Relaxed structures: Ti2PdSi2

One point defect at a time was put into Ti2PdSi2: Ti vacancy; Si-on-Ti antisite; Pd vacancy. The perfect cell has 30 atoms. Its lattice was held, and the atoms relaxed.

A neutral Ti vacancy in Ti2PdSi2 (P4/mbm), 30-atom cell, relaxed in r2SCAN:
{"group": "Amm2", "cell": {"a": 11.344, "b": 8.82, "c": 8.82}, "sites": [["Pd", "4e", 0.5, 0.249, 0.2494], ["Pd", "8f", 0.175, 0.2479, 0.2508], ["Si", "2b", 0.5, 0, 0.1315], ["Si", "2b", 0.5, 0, 0.8675], ["Si", "4c", 0.1556, 0, 0.8574], ["Si", "4c", 0.1666, 0, 0.1309], ["Si", "4e", 0.5, 0.1337, 0.4999], ["Si", "8f", 0.1606, 0.1319, 0.5049], ["Ti", "2a", 0, 0, 0.3374], ["Ti", "4c", 0.3334, 0, 0.3361], ["Ti", "4c", 0.3343, 0, 0.668], ["Ti", "4d", 0, 0.1683, 0.9998], ["Ti", "8f", 0.3302, 0.1678, 0.9974]]}

A neutral Ti vacancy in Ti2PdSi2 (P4/mbm), 30-atom cell, relaxed in PBEsol:
{"group": "Amm2", "cell": {"a": 11.278, "b": 8.778, "c": 8.778}, "sites": [["Pd", "4e", 0.5, 0.249, 0.2494], ["Pd", "8f", 0.1744, 0.2471, 0.2514], ["Si", "2b", 0.5, 0, 0.1327], ["Si", "2b", 0.5, 0, 0.867], ["Si", "4c", 0.1546, 0, 0.8546], ["Si", "4c", 0.1665, 0, 0.1305], ["Si", "4e", 0.5, 0.1346, 0.4998], ["Si", "8f", 0.16, 0.1324, 0.5057], ["Ti", "2a", 0, 0, 0.3366], ["Ti", "4c", 0.3326, 0, 0.3369], ["Ti", "4c", 0.3341, 0, 0.6675], ["Ti", "4d", 0, 0.1673, 0.0002], ["Ti", "8f", 0.3299, 0.1672, 0.9973]]}

A neutral Si-on-Ti antisite in Ti2PdSi2 (P4/mbm), 30-atom cell, relaxed in r2SCAN:
30
Lattice="6.2366 0 0 0 6.2366 0 0 0 11.3435" pbc="T T T"
Ti 2.013 0.914 0.011
Ti 5.293 2.153 0.011
Si 0.436 4.82 0.011
Ti 4.137 5.198 0.011
Si 3.912 0.808 1.901
Si 0.88 2.335 1.858
Si 2.275 5.33 1.892
Pd 6.205 0.014 1.99
Pd 3.157 3.093 1.976
Si 5.4 3.932 1.975
Ti 2.056 1.026 3.77
Ti 5.223 2.044 3.811
Ti 1.07 4.141 3.846
Ti 4.165 5.185 3.823
Si 3.937 0.815 5.683
Si 0.839 2.266 5.683
Pd 3.131 3.095 5.683
Si 5.423 3.912 5.683
Si 2.305 5.416 5.683
Pd 0.004 6.219 5.683
Ti 1.07 4.141 7.52
Ti 4.165 5.185 7.544
Ti 2.056 1.026 7.597
Ti 5.223 2.044 7.555
Pd 6.205 0.014 9.376
Pd 3.157 3.093 9.39
Si 5.4 3.932 9.392
Si 3.912 0.808 9.465
Si 0.88 2.335 9.508
Si 2.275 5.33 9.474

A neutral Si-on-Ti antisite in Ti2PdSi2 (P4/mbm), 30-atom cell, relaxed in PBEsol:
30
Lattice="6.2068 0 0 0 6.2068 0 0 0 11.278" pbc="T T T"
Ti 2.017 0.923 0.011
Ti 5.253 2.142 0.011
Si 0.479 4.746 0.011
Ti 4.127 5.168 0.011
Si 0.872 2.323 1.842
Si 3.901 0.806 1.886
Si 2.265 5.303 1.88
Pd 6.183 0.012 1.969
Pd 3.135 3.076 1.964
Si 5.36 3.919 1.967
Ti 2.048 1.021 3.744
Ti 5.202 2.038 3.782
Ti 1.057 4.122 3.822
Ti 4.139 5.167 3.801
Si 3.92 0.822 5.65
Si 0.839 2.252 5.65
Pd 3.113 3.086 5.65
Si 5.391 3.899 5.65
Si 2.286 5.39 5.65
Pd -0.001 6.192 5.65
Ti 5.202 2.038 7.518
Ti 1.057 4.122 7.479
Ti 4.139 5.167 7.499
Ti 2.048 1.021 7.557
Pd 6.183 0.012 9.332
Pd 3.135 3.076 9.336
Si 5.36 3.919 9.333
Si 3.901 0.806 9.415
Si 2.265 5.303 9.42
Si 0.872 2.323 9.459

A neutral Pd vacancy in Ti2PdSi2 (P4/mbm), 30-atom cell, relaxed in r2SCAN:
{"group": "P4/m", "cell": {"a": 6.237, "c": 11.344}, "sites": [["Pd", "1c", 0.5, 0.5, 0], ["Pd", "2g", 0, 0, 0.3289], ["Pd", "2h", 0.5, 0.5, 0.3352], ["Si", "4j", 0.1237, 0.3537, 0], ["Si", "8l", 0.1317, 0.3682, 0.3328], ["Ti", "4k", 0.1679, 0.67, 0.5], ["Ti", "8l", 0.1724, 0.6656, 0.1651]]}

A neutral Pd vacancy in Ti2PdSi2 (P4/mbm), 30-atom cell, relaxed in PBEsol:
{"group": "P4/m", "cell": {"a": 6.207, "c": 11.278}, "sites": [["Pd", "1c", 0.5, 0.5, 0], ["Pd", "2g", 0, 0, 0.3297], ["Pd", "2h", 0.5, 0.5, 0.335], ["Si", "4j", 0.1234, 0.3508, 0], ["Si", "8l", 0.1323, 0.3673, 0.3329], ["Ti", "4k", 0.1673, 0.6692, 0.5], ["Ti", "8l", 0.1719, 0.6643, 0.1652]]}
